Relaxed structures: WAu19Sn4

A second W atom was put on Au sites at different distances from the first, in W-doped Au5Sn. All runs used one cell of 24 atoms, in which the atoms and the lattice relaxed.

WAu19Sn4 (R3), relaxed in r2SCAN:
{"group": "R3", "cell": {"a": 10.344, "c": 14.358}, "sites": [["Au", "3a", 0, 0, 0.83], ["Au", "9b", 0.0045, 0.6428, 0.3363], ["Au", "9b", 0.0114, 0.1677, 0.9995], ["Au", "9b", 0.0402, 0.1761, 0.3293], ["Au", "9b", 0.1562, 0.3347, 0.5031], ["Au", "9b", 0.1591, 0.8188, 0.1563], ["Au", "9b", 0.1724, 0.4929, 0.3345], ["Sn", "3a", 0, 0, 0.4996], ["Sn", "9b", 0.1676, 0.3519, 0.8432], ["W", "3a", 0, 0, 0.1641]]}

WAu19Sn4 (R3), relaxed in PBEsol:
{"group": "R3", "cell": {"a": 10.169, "c": 14.324}, "sites": [["Au", "3a", 0, 0, 0.8306], ["Au", "9b", 0.0039, 0.164, 0.0009], ["Au", "9b", 0.0047, 0.6776, 0.6674], ["Au", "9b", 0.0156, 0.1695, 0.3303], ["Au", "9b", 0.1637, 0.3355, 0.5033], ["Au", "9b", 0.1655, 0.4955, 0.335], ["Au", "9b", 0.1658, 0.8299, 0.1595], ["Sn", "3a", 0, 0, 0.5011], ["Sn", "9b", 0.1693, 0.3417, 0.8376], ["W", "3a", 0, 0, 0.1664]]}

WAu9Sn2 (P1), close pair, relaxed in r2SCAN:
24
Lattice="5.1267 -2.9708 4.8259 -5.1304 -2.9881 4.8195 -0.013 -5.8976 -4.785" pbc="T T T"
Sn 2.523 -7.394 -2.342
Sn -2.546 -7.334 -2.316
W 0.103 -5.832 -2.211
W 0.757 -4.577 -0.218
Au 0.758 -7.438 0.042
Au -1.763 -5.876 0.008
Au -1.677 -2.988 0.003
Au 0.815 -1.594 -0.012
Au 3.485 -8.882 0.061
Au -4.289 -7.537 0.106
Au 3.316 -5.818 0.08
Au -2.495 -7.408 2.399
Au 2.621 -7.405 2.356
Sn 0.028 -5.881 2.381
Au -2.608 -4.403 2.444
Au 2.512 -4.393 2.45
Au -0.044 -2.941 2.371
Au 0.045 -8.898 2.565
Au 0.86 -7.33 4.81
Au -1.825 -5.982 4.799
Au 0.907 -4.425 4.865
Au -1.666 -3.081 4.884
Sn 0.018 -8.881 7.168
Au -0.044 -5.919 7.202

WAu9Sn2 (P1), close pair, relaxed in PBEsol:
24
Lattice="5.0822 -2.9536 4.781 -5.0875 -2.9578 4.7844 -0.0009 -5.8295 -4.7323" pbc="T T T"
Sn -2.528 -7.269 -2.287
Sn 2.532 -7.317 -2.318
W 0.093 -5.781 -2.186
W 0.782 -4.505 -0.18
Au 0.776 -7.361 0.044
Au -1.722 -5.81 0.032
Au -1.667 -2.943 0.012
Au 0.823 -1.533 0.007
Au 3.447 -8.795 0.072
Au -4.266 -7.418 0.107
Au 3.317 -5.784 0.078
Au -0.025 -2.923 2.331
Au -2.498 -7.337 2.389
Au 2.592 -7.343 2.358
Sn 0.028 -5.837 2.383
Au -2.572 -4.375 2.442
Au 2.504 -4.366 2.424
Au 0.032 -8.805 2.529
Au 0.874 -7.296 4.785
Au -1.781 -5.927 4.769
Au 0.87 -4.395 4.805
Au -1.667 -3.017 4.822
Sn 0.012 -8.795 7.139
Au -0.027 -5.878 7.142

WAu9Sn2 (P1), middle pair, relaxed in r2SCAN:
24
Lattice="5.2035 -2.8205 4.835 -5.1559 -2.9461 4.7061 -0.1328 -5.9377 -4.8776" pbc="T T T"
W -0.015 -5.808 -2.479
Sn -2.548 -7.279 -2.386
Sn -0.088 -3.024 -2.34
Au 0.571 -7.531 -0.3
Au -4.364 -7.428 -0.215
Au -1.6 -5.741 -0.072
Au 1.009 -4.589 -0.098
Au 3.392 -8.697 -0.009
Au 0.827 -1.388 0.098
Au -2.61 -7.344 2.114
Au -0.025 -8.822 2.225
Au -0.117 -3.015 2.246
Sn -2.672 -10.241 2.28
Au 2.515 -7.261 2.299
Sn -0.064 -5.898 2.37
Au -2.745 -4.305 2.431
Au 2.461 -4.326 2.424
Au -1.581 -8.704 4.7
Au -1.83 -5.834 4.675
Au 0.963 -7.343 4.779
Au 3.334 -5.667 4.825
Au 0.706 -4.418 4.798
W -1.729 -2.974 4.78
Au -0.149 -5.931 7.104

WAu9Sn2 (P1), middle pair, relaxed in PBEsol:
24
Lattice="5.115 -2.849 4.7836 -5.0732 -2.9113 4.6989 -0.075 -5.8773 -4.8151" pbc="T T T"
Sn -2.545 -7.29 -2.406
W 0 -5.794 -2.429
Sn -0.071 -2.978 -2.374
Au 0.704 -7.371 -0.177
Au -1.628 -5.796 -0.089
Au 0.919 -4.443 -0.065
Au 3.401 -8.741 0.004
Au 0.862 -1.407 0.079
Au -2.583 -7.287 2.166
Sn -2.563 -10.179 2.3
Au -0.025 -8.71 2.276
Au 2.514 -7.261 2.28
Au -0.067 -2.926 2.317
Sn -0.031 -5.815 2.357
Au -2.625 -4.34 2.418
Au 2.486 -4.306 2.426
Au 0.825 -10.214 4.622
Au -1.649 -8.678 4.675
Au 0.908 -7.304 4.732
Au -1.725 -5.798 4.695
W -1.671 -2.918 4.749
Au 3.35 -5.775 4.765
Au 0.783 -4.339 4.797
Au -0.041 -5.86 7.075

WAu9Sn2 (R3), far pair, relaxed in r2SCAN:
{"group": "R3", "cell": {"a": 10.163, "c": 14.623}, "sites": [["Au", "9b", 0, 0.6609, 0], ["Au", "9b", 0.0002, 0.1596, 0], ["Au", "9b", 0.0013, 0.4958, 0.8267], ["Au", "9b", 0.0041, 0.1659, 0.3273], ["Au", "9b", 0.1626, 0.3348, 0.5067], ["Au", "9b", 0.166, 0.0041, 0.6727], ["Sn", "3a", 0, 0, 0.5], ["Sn", "9b", 0.1606, 0.8273, 0.8333], ["W", "3a", 0, 0, 0.1662], ["W", "3a", 0, 0, 0.8338]]}

WAu9Sn2 (R3), far pair, relaxed in PBEsol:
{"group": "R3", "cell": {"a": 10.095, "c": 14.436}, "sites": [["Au", "9b", 0.0001, 0.16, 0], ["Au", "9b", 0.0014, 0.4966, 0.8275], ["Au", "9b", 0.0033, 0.6699, 0.3334], ["Au", "9b", 0.0063, 0.1672, 0.3288], ["Au", "9b", 0.1632, 0.3348, 0.5058], ["Au", "9b", 0.1672, 0.0063, 0.6712], ["Sn", "3a", 0, 0, 0.5], ["Sn", "9b", 0.162, 0.8286, 0.8333], ["W", "3a", 0, 0, 0.1668], ["W", "3a", 0, 0, 0.8332]]}

Au5Sn (R3), relaxed in r2SCAN:
{"group": "R3", "cell": {"a": 10.31, "c": 14.381}, "sites": [["Au", "3a", 0, 0, 0.1696], ["Au", "3a", 0, 0, 0.8306], ["Au", "9b", 0, 0.1643, 0.9999], ["Au", "9b", 0.0001, 0.4999, 0.8304], ["Au", "9b", 0.0001, 0.5001, 0.1696], ["Au", "9b", 0.0023, 0.6689, 0.3333], ["Au", "9b", 0.0028, 0.1693, 0.3333], ["Au", "9b", 0.1669, 0.4976, 0.3334], ["Sn", "3a", 0, 0, 0.5], ["Sn", "9b", 0.1667, 0.3333, 0.8333]]}

Au5Sn (R3), relaxed in PBEsol:
{"group": "R3", "cell": {"a": 10.197, "c": 14.293}, "sites": [["Au", "3a", 0, 0, 0.1702], ["Au", "3a", 0, 0, 0.8298], ["Au", "9b", 0, 0.4999, 0.8298], ["Au", "9b", 0, 0.5001, 0.1702], ["Au", "9b", 0.0001, 0.6637, 0], ["Au", "9b", 0.0029, 0.1697, 0.3333], ["Au", "9b", 0.1637, 0.0001, 0], ["Au", "9b", 0.1667, 0.497, 0.3333], ["Sn", "3a", 0, 0, 0.5], ["Sn", "9b", 0, 0.5, 0.5]]}
